Relaxed structures: GeSi6

One point defect at a time was put into GeSi6: Si vacancy (site 3 of 6); Ge vacancy; Cu interstitial. The perfect cell has 42 atoms. Its lattice was held, and the atoms relaxed.

GeSi6 (R-3m), relaxed in r2SCAN:
{"group": "R-3m", "cell": {"a": 3.87, "c": 66.327}, "sites": [["Ge", "6c", 0, 0, 0.2323], ["Si", "6c", 0, 0, 0.0531], ["Si", "6c", 0, 0, 0.0886], ["Si", "6c", 0, 0, 0.1961], ["Si", "6c", 0, 0, 0.3392], ["Si", "6c", 0, 0, 0.3748], ["Si", "6c", 0, 0, 0.4822]]}

GeSi6 (R-3m), relaxed in PBEsol:
{"group": "R-3m", "cell": {"a": 3.864, "c": 66.21}, "sites": [["Ge", "6c", 0, 0, 0.2324], ["Si", "6c", 0, 0, 0.0531], ["Si", "6c", 0, 0, 0.0885], ["Si", "6c", 0, 0, 0.1961], ["Si", "6c", 0, 0, 0.3392], ["Si", "6c", 0, 0, 0.3747], ["Si", "6c", 0, 0, 0.4822]]}

A neutral Cu interstitial in GeSi6 (R-3m), 42-atom cell, relaxed in r2SCAN:
43
Lattice="5.8052 -3.3516 0 -5.8052 -3.3516 0 1.9351 -1.1172 -22.1091" pbc="T T T"
Si -0.039 -4.489 -20.95
Si 3.868 -4.425 -20.95
Si 1.972 -1.138 -20.947
Si 1.886 -3.38 -20.177
Si 5.852 -3.379 -20.18
Si -1.935 -3.295 -20.177
Cu 3.87 -2.234 -19.444
Ge 1.914 -3.365 -17.747
Ge 5.828 -3.365 -17.749
Ge -1.934 -3.327 -17.747
Si 1.936 -5.587 -16.911
Si 0.001 -2.235 -16.911
Si 3.871 -2.235 -16.916
Si 1.936 -5.587 -14.566
Si 0.001 -2.235 -14.566
Si 3.872 -2.235 -14.555
Si 0.003 -4.468 -13.788
Si 3.871 -4.472 -13.788
Si 1.934 -1.117 -13.789
Si 0 -4.469 -11.431
Si 3.871 -4.469 -11.431
Si 1.936 -1.118 -11.432
Si -1.935 -3.352 -10.655
Si 1.935 -3.352 -10.655
Si 5.806 -3.352 -10.656
Si -1.936 -3.352 -8.299
Si 1.935 -3.351 -8.299
Si 5.806 -3.352 -8.298
Si 1.935 -5.584 -7.523
Si -0.001 -2.235 -7.523
Si 3.872 -2.235 -7.523
Si 1.934 -5.583 -5.174
Si -0.003 -2.235 -5.174
Si 3.872 -2.236 -5.173
Ge 1.934 -1.116 -4.364
Ge 0 -4.468 -4.349
Ge 3.869 -4.469 -4.349
Si 1.934 -1.117 -1.966
Si -0.001 -4.469 -1.946
Si 3.87 -4.468 -1.946
Si -1.942 -3.355 -1.194
Si 5.811 -3.355 -1.193
Si 1.935 -3.344 -1.194

A neutral Cu interstitial in GeSi6 (R-3m), 42-atom cell, relaxed in PBEsol:
43
Lattice="5.7958 -3.3462 0 -5.7958 -3.3462 0 1.9319 -1.1154 -22.0699" pbc="T T T"
Si -0.05 -4.488 -20.914
Si 3.862 -4.406 -20.914
Si 1.979 -1.142 -20.911
Si 1.873 -3.38 -20.143
Si 5.852 -3.379 -20.147
Si -1.932 -3.278 -20.143
Cu 3.864 -2.231 -19.4
Ge 1.913 -3.359 -17.718
Ge 5.817 -3.359 -17.72
Ge -1.931 -3.323 -17.718
Si 1.933 -5.578 -16.879
Si 0.001 -2.231 -16.879
Si 3.865 -2.232 -16.882
Si 1.933 -5.578 -14.538
Si 0.001 -2.232 -14.538
Si 3.866 -2.232 -14.525
Si 0.004 -4.461 -13.763
Si 3.865 -4.465 -13.763
Si 1.931 -1.115 -13.765
Si 0 -4.462 -11.41
Si 3.864 -4.461 -11.41
Si 1.933 -1.116 -11.412
Si -1.932 -3.346 -10.637
Si 1.932 -3.346 -10.637
Si 5.797 -3.347 -10.638
Si -1.933 -3.347 -8.285
Si 1.932 -3.345 -8.285
Si 5.797 -3.347 -8.285
Si 1.932 -5.575 -7.512
Si -0.002 -2.232 -7.512
Si 3.866 -2.232 -7.512
Si 1.931 -5.573 -5.167
Si -0.004 -2.232 -5.167
Si 3.867 -2.232 -5.166
Ge 1.93 -1.114 -4.36
Ge -0.001 -4.461 -4.339
Ge 3.863 -4.461 -4.339
Si 1.931 -1.115 -1.965
Si -0.001 -4.461 -1.939
Si 3.863 -4.461 -1.939
Si -1.94 -3.35 -1.193
Si 1.931 -3.337 -1.193
Si 5.802 -3.35 -1.191
